Relaxed structures: Co7Ge4

One point defect at a time was put into Co7Ge4: Co vacancy (site 2 of 4); Co interstitial. The perfect cell has 33 atoms. Its lattice was held, and the atoms relaxed.

Co7Ge4 (P-6m2), spin-polarized, relaxed in PBEsol:
{"group": "P-6m2", "cell": {"a": 3.919, "c": 9.749}, "sites": [["Co", "1a", 0, 0, 0], ["Co", "2h", "1/3", "2/3", 0.2586], ["Co", "2i", "2/3", "1/3", 0.127], ["Co", "2i", "2/3", "1/3", 0.3805], ["Ge", "1c", "1/3", "2/3", 0], ["Ge", "1d", "1/3", "2/3", 0.5], ["Ge", "2g", 0, 0, 0.251]]}

Co7Ge4 (P-6m2), spin-polarized, relaxed in r2SCAN (doubtful):
{"group": "P-6m2", "cell": {"a": 3.949, "c": 9.993}, "sites": [["Co", "1a", 0, 0, 0], ["Co", "2h", "1/3", "2/3", 0.269], ["Co", "2i", "2/3", "1/3", 0.1293], ["Co", "2i", "2/3", "1/3", 0.3816], ["Ge", "1c", "1/3", "2/3", 0], ["Ge", "1d", "1/3", "2/3", 0.5], ["Ge", "2g", 0, 0, 0.2381]]}

A neutral Co vacancy (site 2 of 4) in Co7Ge4 (P-6m2), 33-atom cell, spin-polarized, relaxed in PBEsol:
{"group": "P31m", "cell": {"a": 6.788, "c": 9.749}, "sites": [["Co", "1a", 0, 0, 0.3804], ["Co", "1a", 0, 0, 0.6182], ["Co", "1a", 0, 0, 0.8761], ["Co", "2b", "1/3", "2/3", 0.1278], ["Co", "2b", "1/3", "2/3", 0.3741], ["Co", "2b", "1/3", "2/3", 0.6168], ["Co", "2b", "1/3", "2/3", 0.8776], ["Co", "3c", 0, 0.3271, 0.2279], ["Co", "3c", 0, 0.3363, 0.7362], ["Co", "3c", 0, 0.6717, 0.0325], ["Ge", "3c", 0, 0.3326, 0.4919], ["Ge", "3c", 0, 0.3365, 0.9828], ["Ge", "3c", 0, 0.663, 0.2774], ["Ge", "3c", 0, 0.6693, 0.7532]]}

A neutral Co vacancy (site 2 of 4) in Co7Ge4 (P-6m2), 33-atom cell, spin-polarized, relaxed in r2SCAN (doubtful):
{"group": "P31m", "cell": {"a": 6.84, "c": 9.993}, "sites": [["Co", "1a", 0, 0, 0.3871], ["Co", "1a", 0, 0, 0.6204], ["Co", "1a", 0, 0, 0.8707], ["Co", "2b", "1/3", "2/3", 0.1275], ["Co", "2b", "1/3", "2/3", 0.3795], ["Co", "2b", "1/3", "2/3", 0.6171], ["Co", "2b", "1/3", "2/3", 0.8735], ["Co", "3c", 0, 0.334, 0.7209], ["Co", "3c", 0, 0.3406, 0.225], ["Co", "3c", 0, 0.6581, 0.0371], ["Ge", "3c", 0, 0.3215, 0.979], ["Ge", "3c", 0, 0.3336, 0.4841], ["Ge", "3c", 0, 0.6665, 0.7715], ["Ge", "3c", 0, 0.6766, 0.2824]]}

A neutral Co interstitial in Co7Ge4 (P-6m2), 33-atom cell, spin-polarized, relaxed in PBEsol (doubtful):
34
Lattice="0 6.7879 0 -5.8785 -3.394 0 0 0 9.7495" pbc="T T T"
Co -0.051 0.005 0.696
Co -2.126 -1.2 1.163
Co -3.826 2.223 1.163
Co -0.065 2.435 1.16
Co -4.07 -2.29 2.323
Co -1.909 1.088 2.331
Co -0.031 4.659 2.335
Ge -3.96 0.024 2.381
Ge -2.004 3.418 2.394
Ge -0.046 0.022 3.035
Co -2.097 -1.134 3.622
Co -3.894 2.234 3.621
Co -0.017 2.374 3.615
Ge -4.028 -2.121 4.816
Ge -2.089 1.028 4.809
Ge -5.766 1.157 4.806
Co -1.986 3.416 4.844
Co -1.997 -1.095 6.018
Co -3.983 2.324 6.018
Co -0.039 2.253 6.008
Co -3.962 -2.212 7.229
Ge -3.96 0.037 7.214
Ge -0.046 0.024 7.199
Co -2.015 1.162 7.202
Co -0.041 4.534 7.186
Ge -2.013 3.425 7.253
Co -1.908 -1.06 8.481
Co -0.064 2.22 8.469
Co -4.054 2.342 8.481
Ge -4.055 -2.277 9.648
Co -3.959 0.018 9.628
Ge -1.931 1.11 9.643
Co -2.014 3.42 9.632
Ge -0.039 4.622 9.64
